Computed properties of TlPbBr2I (Amm2)

TlPbBr2I was modelled from CsPbBr2I (Amm2; itself made from CsPbBr3 by substitution) by replacing Cs by Tl.

Method
VASP relaxed the cell in PBEsol, with PBE PAW potentials (Br, I, Tl_d, Pb_d), a 450 eV cutoff, Gaussian smearing of 0.02 eV. That geometry also served for G0W0@PBE (VASP), rSCAN (VASP) and the hybrid HSE06@PBE (GPAW).

Computing times, on virtual CPUs of a shared server
Method | k-points | One run
PBEsol (VASP) | 4×3×3 | not given
rSCAN (VASP) | 4×3×3 | not given
HSE06@PBE (GPAW) | 2×2×2 | 1.8 min on 4 CPUs
G0W0@PBE (VASP) | 2×1×1 | not given
One run is the wall time to compute the 10-atom cell from scratch, at fixed geometry with those k-points, plus any analysis of its bands, orbitals and charges, which differs between methods.

A machine-learned potential finds that this structure, once disturbed, distorts and gains at least 44 meV per atom. The G0W0@PBE gap is rough, as its k-mesh is coarse. Spin-orbit coupling is left out of the properties listed below, though the crystal holds I, Pb and Tl. The formation energy's elemental references include the Br2 molecule and the I2 molecule.

Properties
Band gap (eV): PBEsol gives 1.82, G0W0@PBE gives 2.69, rSCAN gives 2.23, HSE06@PBE gives 2.45
Formation energy (eV/atom): PBEsol gives −0.835
Volume per atom (Å³): PBEsol gives 42.70
Harmonic-mean electron mass (m_e): PBEsol gives 0.274
Harmonic-mean hole mass (m_e): PBEsol gives 0.37

In PBEsol the gap is direct; the valence edge is mainly I p, Pb s and Br p; the conduction edge is mainly Pb p. The machine-learned potential SevenNet-l3i5 has no result, as it relaxes the crystal to another structure.

Structure
Orthorhombic, Amm2 (No. 38), with a = 5.947 Å, b = 11.623 Å, c = 12.355 Å
Br 4e (1/2, 0.2488, 0.4473), 2b (1/2, 0, 0.2498), 2a (0, 0, 0.4727)
I 2a (0, 0, 0.0694), 2b (1/2, 0, 0.7422)
Tl 4d (0, 0.1885, 0.2924)
Pb 2b (1/2, 0, 0.9941), 2b (1/2, 0, 0.4923)

Tl has 5 Br at 3.12 to 3.73 and 1 I at 3.52 Å.